Relaxed structures: TiAs

Films of TiAs with (11-20) faces were cut to different thicknesses. Each has the bulk's composition, and bare surfaces. The in-plane lattice was held at the bulk's, and all atoms relaxed.

The (11-20) surface of TiAs (P63/mmc), 3.7 Å film, relaxed in PBE (Quantum ESPRESSO):
16
Lattice="12.1009 0 0 0 6.3277 0 0 0 14.8266" pbc="T T F"
As 9.076 0.001 6.187
As 0 3.164 6.188
As 6.05 3.164 6.188
As 3.025 6.327 6.187
Ti 1.513 1.582 7.413
Ti 4.538 1.582 7.413
Ti 7.563 1.582 7.414
Ti 10.588 1.582 7.414
Ti 1.513 4.745 7.414
Ti 4.538 4.745 7.414
Ti 7.563 4.746 7.413
Ti 10.588 4.746 7.413
As 0 0 8.639
As 6.05 0 8.639
As 3.025 3.163 8.639
As 9.076 3.165 8.639
